Relaxed structures: V4SnC2Se

In V4SnC2Se, one C atom in 8 was replaced by B, Si or P. All runs used one cell of 32 atoms, in which the atoms and the lattice relaxed.

V4SnC2Se (P-6m2), relaxed in HSE06:
{"group": "P-6m2", "cell": {"a": 3.165, "c": 11.712}, "sites": [["C", "2i", "2/3", "1/3", 0.2661], ["Se", "1d", "1/3", "2/3", 0.5], ["Sn", "1a", 0, 0, 0], ["V", "2g", 0, 0, 0.3455], ["V", "2h", "1/3", "2/3", 0.1903]]}

V4SnC2Se (P-6m2), relaxed in HSE12:
{"group": "P-6m2", "cell": {"a": 3.173, "c": 11.629}, "sites": [["C", "2i", "2/3", "1/3", 0.2665], ["Se", "1d", "1/3", "2/3", 0.5], ["Sn", "1a", 0, 0, 0], ["V", "2g", 0, 0, 0.3449], ["V", "2h", "1/3", "2/3", 0.1918]]}

B substituting for C in V4SnC2Se (P-6m2), 1 in 8, relaxed in r2SCAN:
{"group": "P3m1", "cell": {"a": 6.304, "c": 11.982}, "sites": [["B", "1a", 0, 0, 0.2646], ["C", "1a", 0, 0, 0.7344], ["C", "3d", 0.0004, 0.5002, 0.2662], ["C", "3d", 0.5001, 0.0002, 0.734], ["Se", "1b", "1/3", "2/3", 0.5018], ["Se", "3d", 0.3337, 0.1668, 0.4999], ["Sn", "1c", "2/3", "1/3", 0.9978], ["Sn", "3d", 0.1669, 0.3338, 0.9998], ["V", "1b", "1/3", "2/3", 0.1875], ["V", "1b", "1/3", "2/3", 0.8127], ["V", "1c", "2/3", "1/3", 0.3494], ["V", "1c", "2/3", "1/3", 0.6513], ["V", "3d", 0.1665, 0.333, 0.6516], ["V", "3d", 0.1695, 0.339, 0.3513], ["V", "3d", 0.3334, 0.1667, 0.8127], ["V", "3d", 0.3434, 0.1717, 0.1847]]}

B substituting for C in V4SnC2Se (P-6m2), 1 in 8, relaxed in PBEsol:
{"group": "P3m1", "cell": {"a": 6.212, "c": 12.004}, "sites": [["B", "1a", 0, 0, 0.265], ["C", "1a", 0, 0, 0.7349], ["C", "3d", 0.0002, 0.5001, 0.2658], ["C", "3d", 0.5001, 0.0001, 0.7342], ["Se", "1b", "1/3", "2/3", 0.5019], ["Se", "3d", 0.3336, 0.1668, 0.4998], ["Sn", "1c", "2/3", "1/3", 0.9979], ["Sn", "3d", 0.1668, 0.3336, 0.9999], ["V", "1b", "1/3", "2/3", 0.1857], ["V", "1b", "1/3", "2/3", 0.8144], ["V", "1c", "2/3", "1/3", 0.3509], ["V", "1c", "2/3", "1/3", 0.6494], ["V", "3d", 0.1663, 0.3326, 0.6498], ["V", "3d", 0.1701, 0.3402, 0.3528], ["V", "3d", 0.3336, 0.1668, 0.8144], ["V", "3d", 0.3433, 0.1716, 0.1831]]}

B substituting for C in V4SnC2Se (P-6m2), 1 in 8, relaxed in HSE06:
{"group": "P3m1", "cell": {"a": 6.324, "c": 11.745}, "sites": [["B", "1a", 0, 0, 0.2645], ["C", "1a", 0, 0, 0.734], ["C", "3d", 0.0004, 0.5002, 0.266], ["C", "3d", 0.5002, 0.0005, 0.734], ["Se", "1b", "1/3", "2/3", 0.5024], ["Se", "3d", 0.3336, 0.1668, 0.4997], ["Sn", "1c", "2/3", "1/3", 0.9976], ["Sn", "3d", 0.1669, 0.3338, 0.9999], ["V", "1b", "1/3", "2/3", 0.1897], ["V", "1b", "1/3", "2/3", 0.8098], ["V", "1c", "2/3", "1/3", 0.3471], ["V", "1c", "2/3", "1/3", 0.6544], ["V", "3d", 0.1666, 0.3332, 0.6548], ["V", "3d", 0.1698, 0.3395, 0.3492], ["V", "3d", 0.3327, 0.1663, 0.8099], ["V", "3d", 0.3429, 0.1715, 0.1868]]}

B substituting for C in V4SnC2Se (P-6m2), 1 in 8, relaxed in HSE12:
{"group": "P3m1", "cell": {"a": 6.333, "c": 11.678}, "sites": [["B", "1a", 0, 0, 0.2646], ["C", "1a", 0, 0, 0.7339], ["C", "3d", 0.0002, 0.5001, 0.2662], ["C", "3d", 0.5003, 0.0006, 0.7338], ["Se", "1b", "1/3", "2/3", 0.5025], ["Se", "3d", 0.3337, 0.1668, 0.4999], ["Sn", "1c", "2/3", "1/3", 0.9974], ["Sn", "3d", 0.1669, 0.3338, 0.9999], ["V", "1b", "1/3", "2/3", 0.1909], ["V", "1b", "1/3", "2/3", 0.8087], ["V", "1c", "2/3", "1/3", 0.3461], ["V", "1c", "2/3", "1/3", 0.6549], ["V", "3d", 0.1665, 0.3331, 0.6553], ["V", "3d", 0.17, 0.3401, 0.3486], ["V", "3d", 0.3326, 0.1663, 0.809], ["V", "3d", 0.3434, 0.1717, 0.1876]]}

Si substituting for C in V4SnC2Se (P-6m2), 1 in 8, relaxed in r2SCAN:
{"group": "P3m1", "cell": {"a": 6.403, "c": 11.981}, "sites": [["C", "1a", 0, 0, 0.7352], ["C", "3d", 0.0025, 0.5013, 0.2641], ["C", "3d", 0.5, 0, 0.7337], ["Se", "1b", "1/3", "2/3", 0.5116], ["Se", "3d", 0.3341, 0.167, 0.4992], ["Si", "1a", 0, 0, 0.2687], ["Sn", "1c", "2/3", "1/3", 0.9909], ["Sn", "3d", 0.1664, 0.3328, 0.9986], ["V", "1b", "1/3", "2/3", 0.182], ["V", "1b", "1/3", "2/3", 0.8112], ["V", "1c", "2/3", "1/3", 0.3527], ["V", "1c", "2/3", "1/3", 0.6533], ["V", "3d", 0.1648, 0.3297, 0.6556], ["V", "3d", 0.1903, 0.3805, 0.3567], ["V", "3d", 0.3326, 0.1663, 0.8101], ["V", "3d", 0.3739, 0.187, 0.1801]]}

Si substituting for C in V4SnC2Se (P-6m2), 1 in 8, relaxed in PBEsol:
{"group": "P3m1", "cell": {"a": 6.319, "c": 11.96}, "sites": [["C", "1a", 0, 0, 0.736], ["C", "3d", 0.0002, 0.5001, 0.7336], ["C", "3d", 0.0021, 0.5011, 0.2644], ["Se", "1b", "1/3", "2/3", 0.5117], ["Se", "3d", 0.3341, 0.167, 0.4993], ["Si", "1a", 0, 0, 0.2684], ["Sn", "1c", "2/3", "1/3", 0.991], ["Sn", "3d", 0.1665, 0.3331, 0.9985], ["V", "1b", "1/3", "2/3", 0.1817], ["V", "1b", "1/3", "2/3", 0.8126], ["V", "1c", "2/3", "1/3", 0.3536], ["V", "1c", "2/3", "1/3", 0.6516], ["V", "3d", 0.1644, 0.3287, 0.6532], ["V", "3d", 0.1892, 0.3784, 0.3579], ["V", "3d", 0.3333, 0.1666, 0.8119], ["V", "3d", 0.3731, 0.1866, 0.1789]]}

Si substituting for C in V4SnC2Se (P-6m2), 1 in 8, relaxed in HSE06:
{"group": "P3m1", "cell": {"a": 6.388, "c": 11.812}, "sites": [["C", "1a", 0, 0, 0.7352], ["C", "3d", 0.0053, 0.5027, 0.2611], ["C", "3d", 0.5006, 0.0012, 0.7338], ["Se", "1b", "1/3", "2/3", 0.5154], ["Se", "3d", 0.3342, 0.1671, 0.497], ["Si", "1a", 0, 0, 0.2794], ["Sn", "1c", "2/3", "1/3", 0.993], ["Sn", "3d", 0.1654, 0.3308, 0.9986], ["V", "1b", "1/3", "2/3", 0.1777], ["V", "1b", "1/3", "2/3", 0.8091], ["V", "1c", "2/3", "1/3", 0.3501], ["V", "1c", "2/3", "1/3", 0.6552], ["V", "3d", 0.165, 0.3301, 0.6582], ["V", "3d", 0.1952, 0.3903, 0.3578], ["V", "3d", 0.332, 0.166, 0.8077], ["V", "3d", 0.367, 0.1835, 0.1806]]}

Si substituting for C in V4SnC2Se (P-6m2), 1 in 8, relaxed in HSE12:
{"group": "P3m1", "cell": {"a": 6.382, "c": 11.75}, "sites": [["C", "1a", 0, 0, 0.7355], ["C", "3d", 0.0058, 0.5029, 0.2599], ["C", "3d", 0.5007, 0.0015, 0.7339], ["Se", "1b", "1/3", "2/3", 0.5163], ["Se", "3d", 0.3341, 0.1671, 0.4968], ["Si", "1a", 0, 0, 0.2833], ["Sn", "1c", "2/3", "1/3", 0.995], ["Sn", "3d", 0.165, 0.33, 0.9986], ["V", "1b", "1/3", "2/3", 0.176], ["V", "1b", "1/3", "2/3", 0.8088], ["V", "1c", "2/3", "1/3", 0.3495], ["V", "1c", "2/3", "1/3", 0.6554], ["V", "3d", 0.1651, 0.3302, 0.6586], ["V", "3d", 0.1962, 0.3924, 0.3578], ["V", "3d", 0.3325, 0.1662, 0.8077], ["V", "3d", 0.3632, 0.1816, 0.1802]]}

P substituting for C in V4SnC2Se (P-6m2), 1 in 8, relaxed in r2SCAN:
{"group": "P3m1", "cell": {"a": 6.385, "c": 11.996}, "sites": [["C", "1a", 0, 0, 0.7359], ["C", "3d", 0.0006, 0.5003, 0.7338], ["C", "3d", 0.0024, 0.5012, 0.2631], ["P", "1a", 0, 0, 0.2723], ["Se", "1b", "1/3", "2/3", 0.5103], ["Se", "3d", 0.3348, 0.1674, 0.5003], ["Sn", "1c", "2/3", "1/3", 0.9939], ["Sn", "3d", 0.1663, 0.3326, 0.998], ["V", "1b", "1/3", "2/3", 0.1806], ["V", "1b", "1/3", "2/3", 0.8118], ["V", "1c", "2/3", "1/3", 0.351], ["V", "1c", "2/3", "1/3", 0.653], ["V", "3d", 0.1647, 0.3293, 0.6553], ["V", "3d", 0.1894, 0.3788, 0.3549], ["V", "3d", 0.3333, 0.1667, 0.8105], ["V", "3d", 0.3658, 0.1829, 0.1812]]}

P substituting for C in V4SnC2Se (P-6m2), 1 in 8, relaxed in PBEsol:
{"group": "P3m1", "cell": {"a": 6.301, "c": 11.976}, "sites": [["C", "1a", 0, 0, 0.7365], ["C", "3d", 0.0005, 0.5002, 0.7338], ["C", "3d", 0.002, 0.501, 0.2635], ["P", "1a", 0, 0, 0.2712], ["Se", "1b", "1/3", "2/3", 0.5103], ["Se", "3d", 0.3346, 0.1673, 0.5003], ["Sn", "1c", "2/3", "1/3", 0.9937], ["Sn", "3d", 0.1665, 0.333, 0.998], ["V", "1b", "1/3", "2/3", 0.1804], ["V", "1b", "1/3", "2/3", 0.8131], ["V", "1c", "2/3", "1/3", 0.3523], ["V", "1c", "2/3", "1/3", 0.6514], ["V", "3d", 0.1644, 0.3288, 0.653], ["V", "3d", 0.1879, 0.3758, 0.3559], ["V", "3d", 0.3339, 0.167, 0.8124], ["V", "3d", 0.3649, 0.1824, 0.1802]]}

P substituting for C in V4SnC2Se (P-6m2), 1 in 8, relaxed in HSE06:
{"group": "P3m1", "cell": {"a": 6.375, "c": 11.81}, "sites": [["C", "1a", 0, 0, 0.7359], ["C", "3d", 0.0049, 0.5024, 0.2605], ["C", "3d", 0.5002, 0.0004, 0.7337], ["P", "1a", 0, 0, 0.2805], ["Se", "1b", "1/3", "2/3", 0.5128], ["Se", "3d", 0.3349, 0.1675, 0.4986], ["Sn", "1c", "2/3", "1/3", 0.9963], ["Sn", "3d", 0.1652, 0.3305, 0.9981], ["V", "1b", "1/3", "2/3", 0.1769], ["V", "1b", "1/3", "2/3", 0.8095], ["V", "1c", "2/3", "1/3", 0.3494], ["V", "1c", "2/3", "1/3", 0.6551], ["V", "3d", 0.1648, 0.3295, 0.6579], ["V", "3d", 0.1931, 0.3861, 0.3557], ["V", "3d", 0.3325, 0.1662, 0.808], ["V", "3d", 0.3615, 0.1807, 0.182]]}

P substituting for C in V4SnC2Se (P-6m2), 1 in 8, relaxed in HSE12:
{"group": "P3m1", "cell": {"a": 6.372, "c": 11.742}, "sites": [["C", "1a", 0, 0, 0.7359], ["C", "3d", 0.0054, 0.5027, 0.2596], ["C", "3d", 0.5004, 0.0007, 0.7338], ["P", "1a", 0, 0, 0.284], ["Se", "1b", "1/3", "2/3", 0.5132], ["Se", "3d", 0.335, 0.1675, 0.4983], ["Sn", "1c", "2/3", "1/3", 0.9986], ["Sn", "3d", 0.1648, 0.3296, 0.9979], ["V", "1b", "1/3", "2/3", 0.1751], ["V", "1b", "1/3", "2/3", 0.8092], ["V", "1c", "2/3", "1/3", 0.3494], ["V", "1c", "2/3", "1/3", 0.6555], ["V", "3d", 0.1649, 0.3297, 0.6582], ["V", "3d", 0.1936, 0.3873, 0.3557], ["V", "3d", 0.3325, 0.1662, 0.8076], ["V", "3d", 0.359, 0.1795, 0.1819]]}
